Crystal record: AgNi2Pd2Sn (Imm2)

This crystal was derived from AgCu4Sn (F-43m) by replacing Cu by Ni, then replacing 50% of the Ni by Pd in an ordered pattern.

Method
The geometry is from r2SCAN (VASP, 450 eV cutoff) under symmetry constraints. Values from PBEsol (VASP), the machine-learned potential PET-OMat-S and GAM (VASP) follow a separate relaxation.

Computing times, on virtual CPUs of a shared AMD EPYC server
Method | k-points | One run
r2SCAN (VASP) | 9×9×9 | not given
r2SCAN (GPAW) | 9×9×9 | 7.2 min on 8 CPUs
PBEsol (VASP) | 9×9×9 | not given
GAM (VASP) | 9×9×9 | not given
PET-OMat-S | n/a | under 1 s on 1 CPU
PBEsol+DMFT (w2dynamics) | 10×10×10 | not given
One run is the wall time to compute the 6-atom cell from scratch, at fixed geometry with those k-points, plus any analysis of its bands, orbitals and charges, which differs between methods. DMFT's k-points and times are for primitive cells, which can have fewer atoms, and one run covers its bands and all the iterations of its loop.

A machine-learned potential finds that this structure, once disturbed, distorts and gains at least 50 meV per atom. The properties listed below are for a state with no moment on Ni. GAM is a nonseparable gradient functional of the Minnesota family, made for molecules, including those with transition metals. The density of states is a broadened average over interpolated bands, and can be 20% or more from the value at the Fermi level itself.

Structure
The crystal is orthorhombic (Imm2). Its primitive cell in POSCAR format:
AgNi2Pd2Sn
1.0
0 3.8986 3.8986
3.4406 0.2531 3.6455
3.4406 3.6455 0.2531
Ni Pd Ag Sn
2 2 1 1
Direct
0.375 0.8757 0.3743
0.375 0.3743 0.8757
0.3749 0.3751 0.3751
0.8749 0.3751 0.3751
0.008 0.992 0.992
0.7423 0.7577 0.7577

Properties
Property | Method and value
Formation energy (eV/atom) | r2SCAN gives 0.010, PBEsol gives −0.044, PET-OMat-S gives −0.040, GAM gives −0.091
Volume per atom (Å³) | r2SCAN gives 15.17, PBEsol gives 14.83, PET-OMat-S gives 15.57, GAM gives 15.98
Density of states within 0.4 eV of E_F (states/eV per atom) | r2SCAN gives 0.88, PBEsol gives 0.97, GAM gives 1.07

It has no band gap in r2SCAN, and the states at the Fermi level are mainly Ni d and Pd d. Dynamical mean-field theory (PBEsol+DMFT in w2dynamics; U = 8.5 eV and J = 0.93 eV on Ni d; U = 5.1 eV and J = 0.7 eV on Pd d) describes the paramagnet at 600 K. Such results depend on U and J. The paramagnet is a Fermi liquid. It has a mass enhancement of 2.9 and no large unscreened d moment.

Stability
At 0 K, PET-OMat-S finds it unstable, with imaginary vibration at the zone centre (down to 61i cm⁻¹).